Relaxed structures: WVO4

In WVO4, one O atom in 16 (next to 2 V and 1 W) was replaced by N, F or Se. All runs used one cell of 24 atoms, in which the atoms and the lattice relaxed.

WVO4 (Cmmm), spin-polarized, not the ground state, relaxed in PBEsol:
{"group": "Cmmm", "cell": {"a": 6.598, "b": 6.771, "c": 2.786}, "sites": [["O", "4h", 0.2069, 0, 0.5], ["O", "4i", 0, 0.2866, 0], ["V", "2a", 0, 0, 0], ["W", "2c", 0, 0.5, 0.5]]}

N substituting for O (next to 2 V and 1 W) in WVO4 (Cmmm), 1 in 16, spin-polarized, not the ground state, relaxed in PBEsol:
{"group": "Imm2", "cell": {"a": 6.76, "b": 11.204, "c": 6.589}, "sites": [["N", "2a", 0, 0, 0.7961], ["O", "2a", 0, 0, 0.2029], ["O", "2b", 0, 0.5, 0.2066], ["O", "2b", 0, 0.5, 0.7916], ["O", "4d", 0, 0.2501, 0.7943], ["O", "4d", 0, 0.2527, 0.2063], ["O", "8e", 0.2111, 0.1257, 0.496], ["O", "8e", 0.2128, 0.375, 0.5012], ["V", "4d", 0, 0.119, 0.0014], ["V", "4d", 0, 0.3761, 0.9983], ["W", "2a", 0, 0, 0.5144], ["W", "2b", 0, 0.5, 0.4994], ["W", "4d", 0, 0.2506, 0.4996]]}
